Crystal record: CsMg4SbBi2 (P4/mmm)

The starting structure is a calculated one from the Alexandria database (agm004773268).

HSE06: hybrid DFT (VASP), gave the structure
r2SCAN: meta-GGA DFT (VASP), relaxed for itself
MACE-MPA-0+D3(BJ): machine-learned potential, relaxed for itself

Computing times, on virtual CPUs of a shared Intel Xeon server
Method | k-points | One run
HSE06 (VASP) | 3×3×2 | not given
r2SCAN (VASP) | 6×6×3 | not given
r2SCAN+D3(BJ) (GPAW) | 6×6×3 | 7.5 min on 4 CPUs
mBEEF (VASP) | 6×6×3 | not given
CAM-B3LYP (VASP) | 4×4×2 | not given
MACE-MPA-0+D3(BJ) | n/a | under 1 s on 1 CPU
One run is the wall time to compute the 8-atom cell from scratch, at fixed geometry with those k-points, plus any analysis of its bands, orbitals and charges, which differs between methods. Semilocal runs correct the energies, forces and stresses of HSE06 (VASP) and CAM-B3LYP (VASP) for a coarse k-mesh, and a single run's time leaves them out.

Spin-orbit coupling is left out of the properties listed below, though the crystal holds Bi and Sb. The HSE06 k-mesh is coarse, which can put its gap about 0.1 eV off.

Property | Method and value
Band gap (eV) | HSE06 gives 1.34, r2SCAN gives 1.24
Formation energy (eV/atom) | HSE06 gives −0.522, r2SCAN gives −0.553, MACE-MPA-0+D3(BJ) gives −0.387
Volume per atom (Å³) | HSE06 gives 33.21, r2SCAN gives 33.13, MACE-MPA-0+D3(BJ) gives 31.78
Bulk modulus (GPa) | HSE06 gives 21, r2SCAN gives 23, MACE-MPA-0+D3(BJ) gives 27
Harmonic-mean hole mass (m_e) | r2SCAN gives 0.33

In HSE06 the conduction edge is mainly Mg s. CAM-B3LYP typically makes a semiconductor's gap 2.5 eV too wide. The hybrid CAM-B3LYP in the program VASP disagrees on the band gap, giving 3.79 eV. Local-orbital LDA in the program SIESTA disagrees on the band gap, giving 0.66 eV.

At 0 K, PBEsol in the program VASP finds no imaginary vibration at the zone centre.

data_CsMg4SbBi2
_symmetry_space_group_name_H-M 'P4/mmm'
_symmetry_Int_Tables_number 123
_cell_length_a 4.782
_cell_length_b 4.782
_cell_length_c 11.621
_cell_angle_alpha 90
_cell_angle_beta 90
_cell_angle_gamma 90
loop_
_atom_site_label
_atom_site_fract_x
_atom_site_fract_y
_atom_site_fract_z
Mg1 0 0.5 0.3437
Sb1 0 0 0.5
Cs1 0 0 0
Bi1 0.5 0.5 0.2043